Relaxed structures from a DFT study of interstitial Ta in La2O3 (P-3m1)

They can include metastable forms and reference structures, such as a clean host or a free molecule. Learned potentials proposed many of the starting structures, and made any amorphous part.

A periodic cell (La24O36Ta, charge +3), relaxed in r2SCAN:
61
Lattice="7.8705 0 -6.1266 -3.9353 6.8161 -6.1266 3.9353 6.8161 6.1266" pbc="T T T"
Ta 3.94 6.819 -9.199
O 5.507 5.788 -8.172
O 2.443 5.977 -8.152
O 3.837 8.707 -8.194
La 5.95 7.978 -7.222
La 3.945 4.326 -7.145
La 1.827 8.115 -7.115
O 5.906 3.417 -6.127
O 0.006 6.812 -6.13
O 5.903 10.225 -6.126
O 3.976 6.864 -5.7
La 7.862 2.491 -5.113
La -1.83 5.525 -5.144
La 5.862 12.471 -5.029
La 4.111 2.097 -4.464
La 2.014 5.705 -4.527
La 5.887 5.731 -4.506
La -0.225 9.045 -4.501
La 3.95 9.077 -4.498
La 7.919 9.286 -4.512
O 6.297 1.035 -4.09
O -2.438 7.66 -4.118
O 7.975 11.741 -4.066
O 3.933 4.422 -3.992
O 7.874 4.475 -3.986
O -0.059 4.603 -4.009
O 1.856 8.034 -4.004
O 5.996 8.019 -3.918
O 4.086 11.432 -3.932
O 9.746 5.614 -2.212
O 1.944 5.695 -2.169
O -0.152 9.018 -2.202
O 3.988 2.221 -2.124
O 0.001 2.404 -2.134
O 5.907 5.66 -2.149
O 3.922 9.118 -2.143
O 7.869 9.155 -2.142
O 2.085 12.416 -2.12
La -0.182 4.732 -1.669
La 1.914 1.115 -1.603
La 7.824 4.349 -1.617
La 9.86 7.9 -1.622
La -0.015 11.374 -1.632
La 4.168 11.4 -1.635
La 3.908 4.554 -1.488
La 5.914 7.934 -1.456
La 1.929 7.993 -1.491
O 5.812 10.248 -0.071
O 5.973 3.497 -0.016
O 0.015 6.759 -0.049
O 3.936 6.821 0.003
O 7.855 6.873 0.048
O 1.904 10.14 0.017
O 2.06 3.39 0.068
La 5.94 5.644 1.486
La 1.957 5.701 1.455
La 3.965 9.084 1.487
O 3.95 4.513 2.139
O 1.965 7.976 2.149
O 5.928 7.941 2.169
O 3.894 6.768 5.689

A periodic cell (La24O36Ta, charge +3, atomic moments summing to 1.4 μB), relaxed in r2SCAN:
61
Lattice="7.8705 0 -6.1266 -3.9353 6.8161 -6.1266 3.9353 6.8161 6.1266" pbc="T T T"
Ta 3.939 6.819 -9.195
O 2.307 5.883 -8.187
O 5.579 5.874 -8.195
O 3.94 8.697 -8.192
La 3.932 4.388 -7.223
La 1.828 8.048 -7.228
La 6.047 8.022 -7.208
O 5.905 3.416 -6.128
O 0.007 6.819 -6.127
O 5.905 10.228 -6.129
O 3.939 6.819 -5.768
La 7.876 2.434 -5.036
La -1.825 5.586 -5.041
La 5.76 12.431 -5.04
La 4.068 2.134 -4.504
La 2.007 5.694 -4.527
La 5.874 5.709 -4.523
La -0.194 9.043 -4.503
La 3.923 9.053 -4.521
La 7.928 9.275 -4.502
O 6.228 0.954 -4.06
O -2.304 7.748 -4.082
O 7.874 11.752 -4.067
O 3.934 4.437 -3.975
O 7.857 4.46 -3.963
O -0.061 4.597 -3.969
O 1.872 8.012 -3.973
O 5.998 8.007 -3.976
O 4.021 11.393 -3.961
O 3.992 2.225 -2.164
O -0.002 2.384 -2.153
O 9.744 5.626 -2.156
O 1.949 5.691 -2.157
O 5.907 5.661 -2.157
O -0.085 9.058 -2.167
O 3.95 9.105 -2.155
O 7.884 9.174 -2.165
O 2.068 12.442 -2.148
La 1.926 1.128 -1.602
La 7.817 4.357 -1.624
La -0.133 4.691 -1.63
La 9.865 7.924 -1.606
La 0.012 11.399 -1.608
La 4.134 11.408 -1.626
La 3.905 4.534 -1.484
La 5.93 7.938 -1.487
La 1.965 7.986 -1.484
O 5.843 10.233 -0.05
O 2.032 3.4 0.045
O 5.956 3.462 -0.046
O 0.028 6.756 -0.043
O 3.938 6.819 0.001
O 7.842 6.877 0.04
O 1.914 10.168 0.045
La 1.942 5.695 1.483
La 5.908 5.651 1.482
La 3.964 9.102 1.481
O 3.927 4.53 2.151
O 5.921 7.948 2.156
O 1.964 7.969 2.155
O 3.926 6.814 5.758

A periodic cell (La24O36Ta, charge +1), relaxed in r2SCAN:
61
Lattice="7.8705 0 -6.1266 -3.9353 6.8161 -6.1266 3.9353 6.8161 6.1266" pbc="T T T"
O 6.141 5.836 -8.466
O 3.931 9.105 -8.313
O 1.985 5.709 -8.153
La 4.095 4.585 -7.716
La 2.016 8.005 -7.656
La 5.844 8.016 -7.541
O 5.88 3.478 -6.219
O 4.049 6.826 -6.178
O 5.977 10.241 -6.214
O 7.778 0.068 -6.102
O 2.087 10.305 -6.101
O 7.88 6.83 -5.995
O 0.013 6.823 -5.694
La -2.127 5.609 -4.92
La 2.138 5.589 -4.916
La 0.027 9.295 -4.93
La 7.966 2.231 -4.588
La 3.948 2.262 -4.606
La 5.962 5.699 -4.589
La 3.859 9.063 -4.585
La 7.861 9.058 -4.586
La 5.896 12.523 -4.609
O 7.887 4.521 -3.953
O 0.005 4.673 -4.029
O -1.847 7.915 -4.037
O 1.883 7.905 -4.036
O 5.877 7.978 -3.951
O 5.911 1.159 -3.924
O 3.996 4.503 -3.93
O 3.957 11.376 -3.917
O 7.814 11.358 -3.934
Ta 0.016 6.831 -3.417
O 1.75 5.829 -2.337
O 0.017 8.829 -2.331
O 0.014 2.27 -2.181
O 5.906 5.699 -2.166
O 9.848 5.688 -2.165
O 3.959 9.116 -2.179
O 7.89 9.107 -2.166
O 3.936 2.28 -2.013
O 1.992 12.501 -2.017
La 3.849 4.67 -1.585
La -0.037 11.238 -1.588
La 1.925 1.16 -1.533
La 7.867 4.562 -1.503
La 5.927 7.975 -1.504
La 9.85 7.952 -1.502
La 3.972 11.325 -1.525
La 0.003 4.479 -1.416
La 2.062 8.004 -1.412
O 3.921 6.771 -0.093
O 1.928 3.521 -0.047
O 7.879 6.827 0.041
O 5.92 10.12 0.02
O 1.917 10.151 -0.047
La 1.952 5.729 1.54
La 5.936 5.7 1.52
La 3.951 9.201 1.541
O 3.971 4.624 2.199
O 2.008 7.99 2.173
O 5.908 7.96 2.201

A periodic cell (La24O36Ta, charge +5), relaxed in r2SCAN:
61
Lattice="7.8705 0 -6.1266 -3.9353 6.8161 -6.1266 3.9353 6.8161 6.1266" pbc="T T T"
Ta 3.921 6.867 -9.216
O 2.437 6.026 -8.158
O 5.406 5.993 -8.17
O 3.942 8.51 -8.112
La 3.898 4.386 -7.081
La 6.06 8.003 -6.979
La 1.827 8.057 -6.967
O 5.885 10.235 -6.158
O 5.861 3.458 -6.114
O -0.037 6.817 -6.15
O 3.933 6.777 -5.64
La 7.892 2.456 -5.349
La 5.743 12.432 -5.263
La -1.851 5.565 -5.249
La 4.136 2.098 -4.457
La 2.004 5.667 -4.481
La 5.874 5.671 -4.476
La 3.927 9.072 -4.478
La 7.94 9.336 -4.462
La -0.286 9.007 -4.448
O 6.427 0.892 -4.187
O -2.492 7.684 -4.179
O 7.843 11.939 -4.114
O 7.868 4.336 -4.032
O -0.155 4.636 -4.008
O 1.826 8.036 -4.025
O 6.037 8.025 -4.025
O 4.099 11.445 -4.005
O 3.922 4.382 -3.937
O 9.691 5.6 -2.181
O 3.948 9.132 -2.155
O 7.879 9.25 -2.165
O 2.103 12.409 -2.182
O 4.107 2.159 -2.143
O -0.005 2.442 -2.1
O 1.926 5.68 -2.146
O 5.937 5.651 -2.147
O -0.176 8.982 -2.146
La 1.955 1.116 -1.679
La 7.806 4.261 -1.717
La -0.197 4.755 -1.714
La 9.85 7.91 -1.68
La 0.005 11.382 -1.688
La 4.188 11.445 -1.698
La 3.913 4.505 -1.472
La 5.934 7.931 -1.493
La 1.956 7.993 -1.49
O 6.034 3.496 -0.059
O 0.028 6.691 -0.054
O 5.796 10.299 -0.058
O 2.108 3.358 0.025
O 3.949 6.853 -0.009
O 7.866 6.962 0.031
O 1.853 10.151 0.027
La 5.911 5.647 1.444
La 1.933 5.682 1.446
La 3.964 9.106 1.454
O 3.928 4.498 2.11
O 1.948 7.981 2.125
O 5.941 7.972 2.125
O 3.935 6.779 5.587

A periodic cell (La24O36Ta, charge +2, atomic moments summing to 0.8 μB), relaxed in r2SCAN:
61
Lattice="7.8705 0 -6.1266 -3.9353 6.8161 -6.1266 3.9353 6.8161 6.1266" pbc="T T T"
O 6.2 5.878 -8.472
O 3.942 9.089 -8.29
O 1.991 5.702 -8.15
La 4.106 4.581 -7.74
La 2.008 8.004 -7.657
La 5.833 8.023 -7.481
O 5.89 3.495 -6.226
O 4.052 6.789 -6.175
O 5.986 10.222 -6.219
O 7.778 0.07 -6.102
O 7.895 6.819 -5.963
O 0.027 6.827 -5.715
La -2.141 5.61 -4.962
La 2.18 5.555 -4.963
La 0.019 9.326 -4.959
La 7.968 2.223 -4.568
La 3.944 2.256 -4.603
La 5.979 5.694 -4.577
La 3.853 9.067 -4.567
La 7.863 9.054 -4.577
La 5.896 12.527 -4.602
O 0.003 4.692 -4.058
O -1.829 7.905 -4.071
O 1.865 7.901 -4.066
O 5.865 7.979 -3.954
O 5.913 1.161 -3.92
O 3.986 4.517 -3.94
O 7.896 4.507 -3.937
O 3.956 11.369 -3.922
O 7.836 11.364 -3.94
Ta 0.017 6.831 -3.482
O 1.703 5.842 -2.353
O -0.009 8.763 -2.342
O 0.012 2.293 -2.175
O 5.91 5.702 -2.161
O 3.938 9.108 -2.173
O 7.883 9.11 -2.157
O 9.854 5.687 -2.149
O 3.932 2.288 -2.016
O 1.989 12.502 -2.013
La 3.854 4.681 -1.597
La -0.042 11.234 -1.586
La 1.919 1.162 -1.54
La 7.869 4.563 -1.497
La 5.923 7.973 -1.503
La 9.853 7.955 -1.492
La 3.966 11.325 -1.533
La 0.012 4.476 -1.376
La 2.043 7.993 -1.39
O 3.897 6.762 -0.096
O 1.895 10.139 -0.055
O 1.947 3.538 -0.045
O 5.995 3.504 0.03
O 5.931 10.152 0.034
O 7.88 6.834 0.058
La 5.939 5.708 1.521
La 1.954 5.737 1.56
La 3.946 9.202 1.554
O 3.981 4.603 2.205
O 2.012 7.998 2.19
O 5.898 7.967 2.199

A periodic cell (La24O36Ta, charge +2, atomic moments summing to 2.2 μB), relaxed in r2SCAN:
61
Lattice="7.8705 0 -6.1266 -3.9353 6.8161 -6.1266 3.9353 6.8161 6.1266" pbc="T T T"
Ta 3.937 6.818 -9.193
O 2.177 5.798 -8.294
O 5.702 5.802 -8.303
O 3.935 8.856 -8.304
La 3.937 4.401 -7.357
La 1.847 8.031 -7.357
La 6.025 8.018 -7.349
O 5.904 3.414 -6.128
O 0.005 6.82 -6.127
O 5.902 10.226 -6.129
O 3.936 6.82 -5.843
La 7.867 2.418 -4.9
La -1.843 5.608 -4.903
La 5.783 12.432 -4.906
La 4.041 2.168 -4.532
La 2.013 5.692 -4.546
La 5.871 5.72 -4.545
La -0.145 9.05 -4.534
La 3.92 9.046 -4.541
La 7.91 9.23 -4.532
O 6.104 1.017 -3.957
O 7.853 4.521 -3.97
O -0.013 4.573 -3.971
O -2.174 7.838 -3.966
O 3.973 11.364 -3.963
O 7.874 11.595 -3.957
O 3.94 4.468 -3.949
O 1.897 7.986 -3.95
O 5.965 7.999 -3.948
O 3.949 2.245 -2.162
O -0.009 2.352 -2.18
O 9.778 5.633 -2.181
O -0.038 9.088 -2.165
O 7.893 9.116 -2.161
O 2.045 12.469 -2.176
O 1.959 5.685 -2.147
O 5.902 5.671 -2.148
O 3.94 9.101 -2.144
La 1.92 1.13 -1.584
La 7.83 4.404 -1.601
La -0.106 4.654 -1.601
La 9.872 7.912 -1.583
La 0.02 11.406 -1.59
La 4.086 11.401 -1.594
La 3.92 4.535 -1.479
La 5.919 7.947 -1.486
La 1.965 7.974 -1.482
O 5.942 3.422 -0.054
O -0.003 6.79 -0.052
O 5.886 10.237 -0.054
O 1.984 3.396 0.049
O 3.939 6.821 -0.002
O 7.87 6.842 0.048
O 1.929 10.211 0.049
La 1.956 5.691 1.483
La 5.904 5.664 1.482
La 3.951 9.099 1.479
O 3.935 4.534 2.14
O 1.966 7.963 2.147
O 5.913 7.954 2.145
O 3.935 6.812 5.838

A periodic cell (La24O36Ta, charge +4, atomic moments summing to 0.7 μB), relaxed in r2SCAN:
61
Lattice="7.8705 0 -6.1266 -3.9353 6.8161 -6.1266 3.9353 6.8161 6.1266" pbc="T T T"
Ta 3.93 6.863 -9.218
O 5.461 5.908 -8.168
O 2.423 6.012 -8.172
O 3.877 8.604 -8.126
La 3.911 4.369 -7.144
La 6.009 8.002 -7.091
La 1.825 8.078 -7.028
O -0.03 6.808 -6.154
O 5.868 3.461 -6.133
O 5.898 10.246 -6.15
O 3.944 6.803 -5.666
La 7.879 2.475 -5.285
La -1.845 5.544 -5.2
La 5.798 12.454 -5.13
La 4.129 2.095 -4.468
La 2.014 5.672 -4.511
La 5.874 5.694 -4.503
La -0.267 9.03 -4.48
La 3.93 9.073 -4.497
La 7.94 9.316 -4.487
O 6.378 0.995 -4.173
O -2.471 7.684 -4.174
O 7.913 11.837 -4.096
O 3.927 4.396 -3.959
O 7.866 4.394 -4.026
O -0.106 4.609 -4.015
O 1.834 8.028 -4.03
O 6.014 8.026 -3.994
O 4.086 11.429 -3.977
O 9.713 5.603 -2.215
O 1.935 5.687 -2.164
O 5.922 5.656 -2.159
O -0.166 9 -2.176
O 3.932 9.115 -2.161
O 7.868 9.192 -2.159
O 2.091 12.412 -2.17
O 4.057 2.187 -2.14
O -0.001 2.423 -2.104
La 7.805 4.298 -1.681
La -0.198 4.755 -1.701
La 9.848 7.896 -1.654
La -0.007 11.379 -1.664
La 4.175 11.419 -1.673
La 1.953 1.11 -1.647
La 3.911 4.524 -1.485
La 5.921 7.929 -1.481
La 1.938 7.989 -1.493
O 0.014 6.735 -0.068
O 5.8 10.275 -0.081
O 2.105 3.378 0.043
O 5.999 3.502 -0.048
O 3.945 6.836 -0.007
O 7.874 6.912 0.04
O 1.877 10.144 0.016
La 5.928 5.644 1.45
La 1.937 5.685 1.44
La 3.965 9.088 1.462
O 3.936 4.511 2.119
O 1.961 7.974 2.133
O 5.934 7.958 2.141
O 3.916 6.764 5.621

A periodic cell (La24O36Ta, charge +3, atomic moments summing to 1.5 μB), relaxed in r2SCAN:
61
Lattice="7.8705 0 -6.1266 -3.9353 6.8161 -6.1266 3.9353 6.8161 6.1266" pbc="T T T"
O 3.866 6.822 -12.137
O 1.974 5.649 -8.297
O 5.919 5.727 -8.315
O 3.811 9.126 -8.083
La 3.996 4.481 -7.678
La 5.84 7.996 -7.686
La 1.97 7.674 -7.197
O 5.932 3.396 -6.306
O -0.06 6.702 -6.159
O 3.983 6.625 -6.064
O 6.034 10.193 -6.15
O 2.063 3.447 -6.014
O 7.917 6.686 -6.005
La 3.894 2.212 -4.797
La 7.962 2.214 -4.814
La 5.932 5.732 -4.767
La -1.923 5.663 -4.624
La -0.018 9.04 -4.576
La 4.012 9.062 -4.586
La 7.886 9.088 -4.62
La 2.093 5.512 -4.508
La 6.003 12.634 -4.5
O 1.998 7.919 -4.153
O 3.973 11.352 -4.101
O 0.036 4.514 -3.971
O 5.914 7.91 -3.956
O -1.97 7.965 -3.953
O 7.897 11.352 -3.963
O 5.937 1.546 -3.749
O 4.299 4.308 -3.738
O 7.551 4.299 -3.736
Ta 5.932 3.376 -2.559
O 0.094 2.231 -2.171
O 1.981 5.701 -2.19
O 9.893 5.658 -2.186
O 0.016 9.05 -2.196
O 7.847 9.025 -2.174
O 3.966 9.059 -2.207
O 1.99 12.482 -2.203
O 4.098 2.321 -1.986
O 5.942 5.514 -2.02
La 2.1 1.141 -1.567
La -0.03 4.529 -1.557
La 5.909 7.832 -1.565
La 9.892 7.98 -1.561
La 1.992 7.967 -1.507
La 0.051 11.321 -1.508
La 3.932 11.322 -1.512
La 8.132 4.638 -1.113
La 3.75 4.67 -1.119
O 5.917 3.416 -0.357
O 1.99 10.198 -0.076
O 3.924 6.888 -0.025
O 1.864 3.469 0.069
O 8.036 6.875 0.065
La 5.911 5.695 1.546
La 3.959 9.051 1.508
La 1.827 5.645 1.616
O 3.946 4.521 2.036
O 1.985 7.934 2.158
O 5.966 7.927 2.168

A periodic cell (La24O36Ta, charge +3), relaxed in r2SCAN:
61
Lattice="7.8705 0 -6.1266 -3.9353 6.8161 -6.1266 3.9353 6.8161 6.1266" pbc="T T T"
O 3.862 6.816 -12.135
O 1.969 5.648 -8.301
O 5.914 5.731 -8.317
O 3.797 9.14 -8.089
La 3.993 4.476 -7.681
La 5.829 8.003 -7.684
La 1.973 7.67 -7.189
O 5.925 3.397 -6.319
O -0.058 6.699 -6.162
O 3.977 6.621 -6.065
O 6.037 10.192 -6.144
O 2.066 3.454 -6.01
O 7.917 6.684 -5.997
La 3.89 2.217 -4.804
La 7.969 2.203 -4.833
La 5.933 5.729 -4.778
La -1.931 5.664 -4.626
La -0.019 9.042 -4.579
La 4.009 9.058 -4.582
La 7.893 9.079 -4.624
La 2.107 5.499 -4.503
La 6.012 12.639 -4.503
O 1.996 7.915 -4.148
O 3.973 11.35 -4.11
O 0.034 4.522 -3.97
O 5.913 7.908 -3.952
O -1.964 7.963 -3.953
O 7.896 11.344 -3.964
O 5.945 1.582 -3.748
O 4.325 4.299 -3.72
O 7.522 4.271 -3.735
Ta 5.935 3.371 -2.552
O 0.1 2.233 -2.173
O 1.969 5.708 -2.182
O 9.896 5.658 -2.183
O 7.846 9.017 -2.178
O 0.012 9.052 -2.2
O 3.973 9.054 -2.205
O 1.991 12.488 -2.203
O 4.118 2.339 -1.993
O 5.94 5.485 -2.019
La 2.112 1.152 -1.563
La -0.042 4.529 -1.555
La 5.913 7.817 -1.558
La 9.899 7.983 -1.557
La 1.989 7.977 -1.504
La 0.055 11.319 -1.506
La 3.932 11.318 -1.517
La 8.14 4.638 -1.094
La 3.724 4.686 -1.099
O 5.908 3.418 -0.399
O 1.994 10.201 -0.083
O 3.919 6.887 -0.024
O 1.866 3.474 0.068
O 8.04 6.877 0.069
La 5.915 5.698 1.544
La 3.966 9.061 1.507
La 1.813 5.646 1.623
O 3.945 4.526 2.031
O 1.995 7.933 2.159
O 5.965 7.926 2.172

A periodic cell (La48O72Ta, charge +3, atomic moments summing to 1.5 μB), relaxed in r2SCAN:
121
Lattice="-11.8058 -6.8161 0 0 -13.6322 0 -7.8705 0 12.2532" pbc="T T T"
O -9.897 -17.032 0.031
O -11.803 -13.622 0.046
O -7.914 -13.572 0.008
O -3.897 -13.581 0.027
O -9.836 -10.223 0.003
O -5.908 -10.23 0.047
O -7.905 -6.895 0.005
O -3.898 -6.88 0.027
O -11.792 -6.821 0.046
O -1.885 -3.394 0.009
La -11.791 -18.176 1.513
La -5.892 -14.715 1.546
La -11.791 -11.351 1.534
La -7.883 -11.354 1.535
La -3.938 -11.371 1.514
La -9.834 -7.967 1.534
La -1.97 -7.942 1.513
La -7.919 -4.56 1.545
La -3.885 -4.574 1.546
La -9.907 -14.723 1.591
La -5.904 -8.04 1.592
La -1.888 -1.1 1.59
O -5.909 -5.668 2.047
O -7.852 -15.901 2.072
O -3.938 -2.286 2.067
O -11.831 -15.913 2.194
O -9.836 -12.473 2.238
O -5.922 -12.507 2.19
O -1.956 -12.468 2.193
O -11.782 -9.1 2.24
O -7.887 -9.101 2.239
O -3.912 -9.111 2.195
O -9.815 -5.692 2.19
O -1.963 -5.656 2.19
O -11.757 -18.201 3.978
O -9.829 -14.774 3.973
O -5.883 -14.775 3.963
O -13.773 -14.716 3.972
O -11.807 -11.376 4.031
O -7.854 -11.354 4.03
O -3.976 -11.389 3.977
O -13.781 -7.956 3.972
O -9.848 -7.941 4.03
O -5.898 -7.94 3.972
O -3.949 -4.556 3.959
O -7.866 -4.527 3.958
La -13.772 -19.28 4.61
La -11.834 -15.92 4.611
La -7.861 -15.881 4.635
La -13.772 -12.469 4.616
La -5.926 -12.509 4.613
La -3.901 -9.104 4.612
La -9.809 -5.693 4.611
La -5.922 -5.684 4.633
La -3.918 -2.29 4.635
La -9.818 -12.495 4.673
La -11.813 -9.105 4.674
La -7.878 -9.071 4.674
O -13.771 -17.037 5.961
O -7.889 -13.687 6.137
O -13.81 -10.179 6.135
O -7.81 -6.804 6.135
O -5.899 -3.411 6.131
O -9.886 -16.995 6.21
O -15.749 -13.703 6.212
O -11.795 -13.73 6.232
O -9.835 -10.223 6.17
O -5.825 -10.17 6.229
O -15.67 -6.792 6.214
O -11.892 -6.779 6.231
La -15.841 -18.234 7.507
La -13.769 -14.653 7.516
La -11.7 -4.604 7.5
La -9.869 -14.797 7.673
La -7.883 -11.357 7.661
La -15.744 -11.337 7.657
La -11.794 -11.347 7.661
La -9.83 -7.967 7.661
La -5.854 -7.969 7.675
La -13.779 -7.904 7.677
La -7.845 -4.551 7.655
La -5.918 -1.152 7.656
O -13.772 -12.489 8.319
O -9.831 -12.508 8.294
O -5.904 -12.499 8.319
O -15.733 -9.077 8.306
O -11.818 -9.085 8.295
O -7.858 -9.078 8.294
O -9.832 -5.681 8.318
O -5.894 -5.689 8.305
O -7.878 -2.274 8.305
O -15.397 -16.107 8.488
O -12.147 -16.113 8.487
O -13.768 -5.266 8.484
Ta -13.769 -17.045 9.649
O -17.737 -14.753 10.063
O -9.808 -14.748 10.062
O -15.733 -11.377 10.088
O -11.809 -11.384 10.088
O -7.844 -11.353 10.089
O -13.769 -7.976 10.068
O -17.694 -7.938 10.085
O -9.853 -7.934 10.086
O -7.887 -4.54 10.086
O -15.608 -18.107 10.22
O -13.769 -14.912 10.204
O -11.933 -4.472 10.227
La -17.655 -19.295 10.737
La -13.78 -12.548 10.736
La -9.879 -5.646 10.735
La -17.735 -12.463 10.753
La -9.805 -12.459 10.752
La -15.752 -9.124 10.754
La -11.788 -9.13 10.753
La -7.915 -9.078 10.751
La -7.828 -2.265 10.752
La -15.958 -15.774 11.079
La -11.58 -15.776 11.079
La -13.773 -5.932 11.1
O -13.773 -17.028 11.863
O -9.835 -10.223 12.22

A periodic cell (La48O72Ta, charge +1), relaxed in r2SCAN:
121
Lattice="-11.8058 -6.8161 0 0 -13.6322 0 -7.8705 0 12.2532" pbc="T T T"
O -11.806 -13.635 0.007
O -7.871 -6.822 0.468
La -7.868 -4.383 1.247
La -9.982 -8.035 1.253
La -5.761 -8.039 1.253
La -11.755 -18.212 1.523
La -9.851 -14.743 1.502
La -5.888 -14.749 1.499
La -11.824 -11.389 1.501
La -3.923 -11.386 1.498
La -7.867 -11.301 1.525
La -1.936 -7.957 1.501
La -3.99 -4.572 1.523
La -1.994 -1.135 1.498
O -7.872 -8.984 2.145
O -9.745 -5.733 2.142
O -5.995 -5.736 2.141
O -11.8 -15.909 2.167
O -7.87 -15.851 2.162
O -9.838 -12.492 2.166
O -5.907 -12.498 2.161
O -1.965 -12.495 2.162
O -11.857 -9.121 2.159
O -3.884 -9.12 2.161
O -1.974 -5.686 2.165
O -3.934 -2.277 2.164
Ta -7.871 -6.817 2.792
O -9.638 -7.832 3.825
O -6.107 -7.837 3.825
O -7.868 -4.785 3.828
O -5.902 -14.791 3.947
O -3.953 -11.351 3.946
O -13.756 -7.942 3.946
O -11.847 -18.151 3.951
O -13.793 -14.772 3.955
O -9.825 -14.786 3.957
O -7.872 -11.41 3.953
O -11.799 -11.344 3.954
O -3.893 -4.523 3.951
La -13.805 -19.299 4.599
La -7.861 -15.993 4.554
La -11.822 -15.881 4.598
La -13.745 -12.497 4.597
La -9.852 -12.524 4.597
La -5.899 -12.532 4.599
La -4.014 -9.053 4.556
La -11.736 -9.04 4.555
La -3.907 -2.253 4.6
La -7.876 -9.202 4.694
La -9.937 -5.62 4.693
La -5.801 -5.628 4.693
O -13.821 -17.052 6.143
O -7.836 -13.671 6.144
O -11.807 -13.634 6.069
O -3.934 -13.632 6.12
O -13.758 -10.179 6.141
O -9.863 -10.174 6.07
O -5.883 -10.203 6.085
O -3.967 -6.861 6.07
O -11.797 -6.845 6.084
O -9.783 -3.418 6.071
O -5.933 -3.406 6.083
O -7.871 -6.819 6.225
La -15.731 -18.171 7.625
La -13.78 -14.787 7.591
La -9.818 -14.768 7.592
La -15.719 -11.356 7.618
La -7.876 -11.383 7.616
La -11.817 -11.347 7.592
La -13.772 -7.965 7.622
La -9.819 -7.937 7.629
La -5.927 -7.947 7.628
La -7.865 -4.572 7.63
La -11.821 -4.53 7.618
La -5.914 -1.132 7.622
O -11.797 -15.904 8.236
O -13.775 -12.505 8.236
O -9.844 -12.492 8.236
O -15.75 -15.923 8.303
O -5.895 -12.493 8.298
O -15.749 -9.085 8.295
O -11.817 -9.073 8.303
O -7.874 -9.122 8.27
O -13.774 -5.69 8.298
O -9.864 -5.663 8.271
O -5.873 -5.669 8.27
O -7.85 -2.275 8.303
O -13.767 -14.77 10.033
O -9.841 -14.763 10.032
O -15.725 -11.366 10.037
O -11.809 -11.367 10.033
O -7.881 -11.374 10.036
O -11.81 -4.53 10.036
O -17.725 -14.762 10.055
O -9.824 -7.943 10.057
O -7.869 -4.564 10.058
O -15.737 -18.202 10.196
O -17.691 -7.939 10.189
O -13.797 -7.945 10.19
La -17.771 -19.277 10.713
La -11.802 -15.895 10.72
La -15.743 -15.849 10.703
La -17.7 -12.496 10.736
La -13.765 -12.506 10.721
La -9.848 -12.5 10.721
La -15.743 -9.163 10.712
La -11.757 -9.116 10.703
La -7.874 -9.098 10.735
La -9.844 -5.675 10.736
La -13.709 -5.648 10.713
La -7.92 -2.304 10.704
O -17.786 -17.009 12.216
O -13.694 -17 12.231
O -15.741 -13.635 12.191
O -11.804 -13.634 12.233
O -7.943 -13.588 12.231
O -17.698 -10.305 12.216
O -13.778 -10.312 12.23
O -9.838 -10.228 12.191
O -11.743 -6.77 12.215
O -9.84 -3.409 12.191
